Computed properties of TaNbMoAs3 (R3)

TaNbMoAs3 was derived from TaNbMoP3 (R3; itself made from MoP by substitution) by replacing P by As.

Structure relaxed by PBEsol in the program VASP. Relaxed separately: the machine-learned potential PET-MAD-S 1.6.

Computing times, on virtual CPUs of a shared server
Method | k-points | One run
PBEsol (VASP) | 9×9×9 | 4.1 min on 1 CPU
LAK (VASP) | 9×9×9 | 4.4 min on 2 CPUs
PET-MAD-S 1.6 | n/a | under 1 s on 1 CPU
One run is the wall time to compute the 6-atom cell from scratch, at fixed geometry with those k-points, plus any analysis of its bands, orbitals and charges, which differs between methods.

The plasma energy is the unscreened one, from the bands' slopes on the Fermi surface, which was sampled on a fine grid of its own, and not on the k-mesh. It is not the plasmon's energy, which is shifted by transitions between bands. Among metals that have been measured, Drude fits to optical data mostly come within 10% of such values for simple and noble metals. They are up to about 40% lower for transition metals and their compounds, and lower still for strongly correlated ones. The mean over directions is a root mean square. Spin-orbit coupling can matter with Ta: in tests on metals with 5d elements, it lowered the plasma energy by 5% typically and 17% at most. The product ρλ of resistivity and mean free path follows from the Fermi surface alone, which was sampled on a fine grid of its own, and not on the k-mesh. It assumes one mean free path λ for all electrons, and gives neither ρ nor λ by itself. The smaller it is, the less resistivity a thin film's or wire's surfaces add. As a guide to real films it is rough: among metals that have been measured, fits to resistivity against thickness match it for some, and are larger for most, at times tenfold. The mean over directions is a harmonic one. Spin-orbit coupling can matter with Ta: in tests on W and Pt, it raised ρλ by 10 to 25%.

The crystal is trigonal (R3). Its primitive cell in extended XYZ format, in Å:
6
Lattice="2.9111 1.6807 3.4093 -2.9111 1.6807 3.4093 0 -3.3615 3.4093" pbc="T T T"
As -0.979 -1.662 5.114
As 1.929 -0.017 5.114
As -0.95 1.679 5.114
Nb 0 0 0.013
Mo 0 0 6.821
Ta 0 0 3.394

At 0 K, PET-MAD-S 1.6 finds no imaginary vibration in a supercell of 48 atoms.

Method | Formation energy (eV/atom) | Volume per atom (Å³) | Drude plasma energy (mean over directions), in eV | Resistivity times mean free path, ρλ (mean over directions), in 10⁻¹⁶ Ω m²
PBEsol | −0.534 | 16.68 | 3.56 | 15.7
PET-MAD-S 1.6 | −0.563 | 16.99 | n/a | n/a

It has no band gap in PBEsol, and the states at the Fermi level are mainly Mo d, Nb d and Ta d.